Relaxed structures: BaMgPt2In

The amount of Ni in BaMgPt2In was varied, by putting it in place of one Pt atom in cells of 25 and 10 atoms. In each cell the atoms and the lattice relaxed.

BaMgPt2In (I-4m2), relaxed in LDA (VASP):
{"group": "I-4m2", "cell": {"a": 4.334, "c": 11.821}, "sites": [["Ba", "2a", 0, 0, 0], ["In", "2c", 0, 0.5, 0.25], ["Mg", "2d", 0, 0.5, 0.75], ["Pt", "4e", 0, 0, 0.3873]]}

BaMgPt2In (I-4m2), relaxed in HISS (our DFT code):
{"group": "I-4m2", "cell": {"a": 4.423, "c": 11.977}, "sites": [["Ba", "2a", 0, 0, 0], ["In", "2c", 0, 0.5, 0.25], ["Mg", "2d", 0, 0.5, 0.75], ["Pt", "4e", 0, 0, 0.385]]}

Ni substituting for Pt in BaMgPt2In (I-4m2), 10% Ni, relaxed in r2SCAN (our DFT code):
25
Lattice="2.2146 -6.6259 -5.9401 6.6453 2.2091 -5.9401 6.6453 2.2091 5.9401" pbc="T T T"
Mg 6.645 -4.417 -8.908
In 8.86 -2.125 -8.84
Pt 8.868 -4.413 -7.308
Ba 6.631 -2.214 -5.943
Ba 11.087 -2.227 -5.929
Pt 8.86 0.001 -4.703
Pt 4.416 -4.407 -4.581
Pt 4.415 -0.006 -4.576
Pt 13.305 0.007 -4.576
In 6.645 -4.417 -2.976
Mg 4.436 -2.207 -2.953
Mg 8.868 -2.211 -2.995
In 6.664 0.006 -2.999
In 11.056 -0.005 -2.999
Mg 8.852 2.212 -2.995
Pt 6.651 -2.199 -1.363
Pt 11.067 -2.212 -1.368
Pt 11.07 2.201 -1.363
Ni 2.215 -2.209 -1.301
Ba 8.848 -4.398 0.011
Ba 4.444 0.006 -0.003
Ba 8.86 0.001 -0.002
Pt 6.659 2.199 1.359
Mg 6.639 -0.001 2.987
In 8.86 2.126 3.04

Ni substituting for Pt in BaMgPt2In (I-4m2), 10% Ni, relaxed in PBEsol (our DFT code):
25
Lattice="2.191 -6.5601 -5.9058 6.5748 2.1873 -5.9058 6.5748 2.1873 5.9058" pbc="T T T"
Mg 6.574 -4.373 -8.857
In 8.767 -2.11 -8.79
Ba 6.563 -2.191 -5.908
Ba 10.966 -2.2 -5.896
Pt 8.766 0.001 -4.69
Pt 4.367 -4.363 -4.57
Pt 4.365 -0.006 -4.566
Pt 13.168 0.008 -4.566
In 6.574 -4.373 -2.958
Mg 8.774 -2.187 -2.978
In 6.591 0.003 -2.983
In 10.941 -0.002 -2.983
Mg 8.758 2.188 -2.978
Mg 4.384 -2.185 -2.933
Ni 2.191 -2.187 -1.29
Pt 6.581 -2.178 -1.337
Pt 10.95 -2.186 -1.341
Pt 6.582 2.187 -1.341
Pt 10.951 2.179 -1.337
Ba 8.757 -4.358 0.009
Ba 4.394 0.005 -0.002
Ba 8.766 0.001 -0.001
Pt 6.59 2.177 1.335
Mg 6.574 -0.001 2.973
In 8.765 2.112 3.022

Ni substituting for Pt in BaMgPt2In (I-4m2), 10% Ni, relaxed in HISS (our DFT code):
25
Lattice="2.2142 -6.627 -5.9459 6.6445 2.2096 -5.9459 6.6445 2.2096 5.9459" pbc="T T T"
Mg 6.644 -4.418 -8.917
In 8.858 -2.139 -8.861
Pt 8.865 -4.414 -7.325
Ba 6.635 -2.212 -5.948
Ba 11.079 -2.222 -5.939
Pt 8.859 0.001 -4.656
Pt 4.417 -4.406 -4.573
Pt 4.414 -0.006 -4.571
Pt 13.304 0.008 -4.571
In 6.644 -4.418 -2.978
Mg 4.429 -2.208 -2.958
Mg 8.866 -2.214 -2.992
In 6.654 0.004 -2.996
In 11.065 -0.002 -2.996
Mg 8.852 2.215 -2.992
Pt 6.647 -2.202 -1.375
Pt 11.067 -2.212 -1.379
Pt 11.071 2.203 -1.375
Ni 2.215 -2.209 -1.344
Ba 8.853 -4.404 0.007
Ba 4.439 0.003 -0.002
Ba 8.859 0.001 0
Pt 6.657 2.198 1.373
Mg 6.645 0 2.987
In 8.86 2.14 3.031

Ni substituting for Pt in BaMgPt2In (I-4m2), 10% Ni, relaxed in HSE06 (our DFT code):
25
Lattice="2.2175 -6.6361 -5.9489 6.6543 2.2127 -5.9489 6.6543 2.2127 5.9489" pbc="T T T"
Mg 6.654 -4.424 -8.921
In 8.871 -2.138 -8.863
Pt 8.879 -4.419 -7.323
Ba 6.643 -2.216 -5.951
Ba 11.098 -2.226 -5.94
Pt 8.872 0.001 -4.675
Pt 4.423 -4.413 -4.581
Pt 4.421 -0.006 -4.578
Pt 13.323 0.008 -4.578
In 6.654 -4.424 -2.979
Mg 4.439 -2.211 -2.96
Mg 8.879 -2.216 -2.996
In 6.667 0.005 -2.999
In 11.078 -0.003 -2.999
Mg 8.865 2.217 -2.996
Pt 6.658 -2.204 -1.37
Pt 11.083 -2.215 -1.375
Pt 11.087 2.206 -1.37
Ni 2.218 -2.212 -1.329
Ba 8.864 -4.408 0.009
Ba 4.447 0.005 -0.002
Ba 8.872 0.001 0
Pt 6.667 2.202 1.367
Mg 6.651 0 2.989
In 8.873 2.14 3.035

Ni substituting for Pt in BaMgPt2In (I-4m2), 25% Ni, relaxed in r2SCAN (our DFT code):
10
Lattice="4.4244 -4.3852 0 4.4495 4.4105 0 -2.2248 -2.2053 5.8853" pbc="T T T"
Ba 0 0 0.014
Ba 4.437 0.013 0.002
Pt 2.212 -2.193 1.237
Pt 2.225 2.205 1.354
Mg 2.235 -4.384 2.932
Mg 2.19 -0.001 2.932
In 4.418 -2.102 2.985
In 4.456 2.127 2.985
Pt 0 0 4.525
Ni 4.437 0.013 4.574

Ni substituting for Pt in BaMgPt2In (I-4m2), 25% Ni, relaxed in PBEsol (our DFT code):
10
Lattice="4.373 -4.3422 0 4.3999 4.3695 0 -2.2 -2.1847 5.8482" pbc="T T T"
Ba 0 0 0.013
Ba 4.386 0.014 0.002
Pt 2.186 -2.171 1.217
Pt 2.2 2.185 1.332
Mg 2.2 -4.34 2.918
Mg 2.172 -0.002 2.918
In 4.366 -2.087 2.963
In 4.407 2.114 2.963
Pt 0 0 4.516
Ni 4.386 0.014 4.551

Ni substituting for Pt in BaMgPt2In (I-4m2), 25% Ni, relaxed in LDA (VASP):
10
Lattice="4.3212 -4.2906 0 4.3508 4.3205 0 -2.1754 -2.1603 5.8074" pbc="T T T"
Ba 0 0 0.013
Ba 4.336 0.015 0
Pt 2.161 -2.145 1.205
Pt 2.175 2.16 1.327
Mg 2.172 -4.289 2.899
In 4.313 -2.055 2.946
Mg 2.149 -0.002 2.899
In 4.359 2.085 2.946
Pt 0 0 4.482
Ni 4.336 0.015 4.513

Ni substituting for Pt in BaMgPt2In (I-4m2), 25% Ni, relaxed in HISS (our DFT code):
10
Lattice="4.4072 -4.3733 0 4.4489 4.4153 0 -2.2244 -2.2077 5.9073" pbc="T T T"
Ba 0 0 0.009
Ba 4.428 0.021 0.002
Pt 2.204 -2.187 1.288
Pt 2.224 2.208 1.37
Mg 2.214 -4.378 2.947
Mg 2.193 0.005 2.947
In 4.408 -2.105 2.989
In 4.448 2.147 2.989
Pt 0 0 4.535
Ni 4.428 0.021 4.553

Ni substituting for Pt in BaMgPt2In (I-4m2), 25% Ni, relaxed in HSE06 (our DFT code):
10
Lattice="4.4198 -4.3833 0 4.4545 4.4184 0 -2.2273 -2.2092 5.9074" pbc="T T T"
Ba 0 0 0.011
Ba 4.437 0.018 0.002
Pt 2.21 -2.192 1.272
Pt 2.227 2.209 1.365
Mg 2.226 -4.386 2.945
Mg 2.194 0.003 2.945
In 4.418 -2.108 2.99
In 4.456 2.143 2.99
Pt 0 0 4.54
Ni 4.437 0.018 4.569
